K3Ba6SbP2O3 (C2/m)

This crystal was built from KBa2BiO (P4/mmm) by replacing 33.3% of the Bi by Sb in an ordered pattern, then replacing Bi by P.

We optimised the atoms and lattice with plane-wave HSE06 in VASP, keeping the symmetry. For comparison we relaxed it with r2SCAN (VASP).

Computing times, on virtual CPUs of a shared Intel Xeon server
Method | k-points | One run
HSE06 (VASP) | 2×2×2 | 6.2 min on 12 CPUs
r2SCAN (VASP) | 4×4×3 | 4.4 min on 6 CPUs
LAK (VASP) | 4×4×3 | 14 min on 2 CPUs
M06-SX (VASP) | 2×2×2 | 3.7 min on 12 CPUs
One run is the wall time to compute the 15-atom cell from scratch, at fixed geometry with those k-points, plus any analysis of its bands, orbitals and charges, which differs between methods. Semilocal runs correct the energies, forces and stresses of HSE06 (VASP) for a coarse k-mesh, and a single run's time leaves them out.

A machine-learned potential finds that this structure, once disturbed, distorts and gains at least 18 meV per atom. Spin-orbit coupling is left out of the properties listed below, though the crystal holds Sb. The formation energy's elemental references include orthorhombic P. The HSE06 k-mesh is coarse, which can put its gap about 0.05 eV off.

Band gap (eV): HSE06 gives 1.13, r2SCAN gives 0.85
Formation energy (eV/atom): HSE06 gives −1.488, r2SCAN gives −1.635
Volume per atom (Å³): HSE06 gives 29.00, r2SCAN gives 29.04
Harmonic-mean electron mass (m_e): HSE06 gives 0.263, r2SCAN gives 0.263

In HSE06 the gap is direct; the valence edge is mainly Sb p and P p; the conduction edge is mainly Ba d. Local-orbital LDA in the program SIESTA disagrees on the band gap, giving 0.44 eV. PBEsol in the program VASP disagrees on the band gap, giving 0.46 eV.

At 0 K, the machine-learned potential MACE-MPA-0 finds it unstable, with imaginary vibration at the zone centre (down to 42i cm⁻¹).

The crystal is monoclinic (C2/m). Its primitive cell in extended XYZ format, in Å:
15
Lattice="5.3326 0.0316 5.1643 0.0316 5.3326 5.1643 -5.2969 -5.2969 5.0967" pbc="T T T"
O 0.011 0.011 2.571
O 0.031 0.031 7.676
O 0.059 0.059 12.891
K -5.144 -5.144 5.139
K -0.131 -0.131 5.1
K 0.045 0.045 10.283
Ba 0.001 2.672 2.834
Ba 0.053 2.683 7.472
Ba 0.029 -2.621 7.701
Ba 2.672 0.001 2.834
Ba 2.683 0.053 7.472
Ba -2.621 0.029 7.701
Sb -2.637 -2.637 5.119
P 2.593 2.593 5.101
P 2.794 2.794 10.369